Crystal record: KNiSO4 (C2/m)

The starting structure is that of KNaSO4 (P-3m1), with Na replaced by Ni.

Method
VASP relaxed the atoms and the lattice in PBE+U, with PBE PAW potentials (O, S, K_sv, Ni_pv), a 520 eV cutoff, Gaussian smearing of 0.05 eV, U = 6.2 eV on Ni d and 4×3×3 k-points along the computed cell's own vectors. r2SCAN was run once at that geometry, with no U, from the same starting spins. The spins are collinear and spin–orbit coupling is left out, so no moment has an orbital part. An atom's moment is the part within a sphere round it, so the atoms' moments needn't add up to the cell's. In a test, such moments on V to Ni lay typically 0.2 to 0.4 μB from measured ordered moments. In a test, a search of spin orders like the one below ended with antiparallel spins for three in four known antiferromagnets, and with parallel ones for seven in eight ferromagnets.

Computing times, on virtual CPUs of a shared Intel Xeon server
Method | k-points | Work | Runs | Total CPU time
PBE+U (VASP) | 4×3×3 | 1 cell of 28 atoms, relaxed | 38 | 55 h
r2SCAN (VASP) | 4×3×3 | 1 cell of 28 atoms, fixed geometry | 1 | 14 h
A total includes any relaxation, mostly from another method's geometry, and further runs for band edges, spin states, other properties or references, whose cells and meshes can differ.

A machine-learned potential finds that the relaxed structure, once disturbed, distorts and gains about 54 meV per atom or more. The atoms moved far, or the cell changed much in shape, as it relaxed. So its bonds may not be those of the starting structure. The relaxed crystal lies within 0.1 Å of the higher symmetry P-3m1. In a test of crystals so near a higher symmetry, about one in twenty had stopped over 1 meV per atom short of its minimum. The PBE+U formation energy is against the pure elements, each relaxed by the same method but with no U on Ni. It includes the fitted corrections of Wang et al. (2021) that the Materials Project uses: −0.687 eV for each O and −2.541 eV for each Ni. In a test on known compounds, such values lay typically 0.05 eV per atom from measured enthalpies, and over 0.18 in one case of ten. It doesn't show whether the crystal is stable against other compounds.

Structure
The crystal is monoclinic (C2/m). Its 28-atom cell in POSCAR format:
KNiSO4
1.0
-5.3335 0 0
0 0.0089 -8.6482
0 -9.2235 0.0095
O S K Ni
16 4 4 4
Direct
0.5 0.3551 0.6797
0.7701 0.6451 0.5901
0 0.6449 0.8203
0.7299 0.3549 0.9099
0.5 0.1298 0.8325
0.2701 0.3549 0.9099
0.2299 0.6451 0.5901
0 0.8702 0.6675
0 0.3551 0.1797
0.2701 0.6451 0.0901
0.5 0.6449 0.3203
0.2299 0.3549 0.4099
0 0.1298 0.3325
0.7701 0.3549 0.4099
0.7299 0.6451 0.0901
0.5 0.8702 0.1675
0 0.6981 0.667
0.5 0.3019 0.833
0.5 0.6981 0.167
0 0.3019 0.333
0 0.184 0.6668
0.5 0.816 0.8332
0.5 0.184 0.1668
0 0.816 0.3332
0 0.5 0
0 0 0
0.5 0.5 0.5
0.5 0 0.5

Spin moments in μB, in the same order of atoms:
PBE+U: −0.02 −0.02 0.02 0.02 0.01 0.02 −0.02 −0.01 0.02 0.02 −0.02 −0.02 −0.01 −0.02 0.02 0.01 0.00 0.00 0.00 0.00 0.00 0.00 0.00 0.00 1.85 1.18 −1.85 −1.18
r2SCAN: −0.02 −0.02 0.02 0.02 0.01 0.02 −0.02 −0.01 0.02 0.02 −0.02 −0.02 −0.01 −0.02 0.02 0.01 0.00 0.00 0.00 0.00 0.00 0.00 0.00 0.00 1.77 1.42 −1.77 −1.42

Results
Net spin moment of the 28-atom cell: PBE+U gives 0.00 μB, r2SCAN gives 0.00 μB
Formation energy: PBE+U gives −1.546 eV/atom
Volume: PBE+U gives 15.19 Å³ per atom

In PBE+U the state given has antiparallel spins that cancel, and a gap at the computed k-points. Its spins started with sizes of 1 μB on Ni. The cell was doubled to hold this order. The crystal was first relaxed from a start with parallel spins, and two other patterns of signs were then tried at that geometry. The lower lay 14 meV per atom of Ni below the first state, so it was relaxed in its turn and is the one given. The first had parallel spins, with a net moment of 8.00 μB for this cell. An order that wasn't tried may lie lower. The relaxation kept the symmetry of the atoms and their starting spins. Any distortions of under 0.02 Å were then averaged out. The crystal started in the space group P-3m1 and ended in C2/m. That change may belong to this one state at 0 K, and need not be seen in a sample.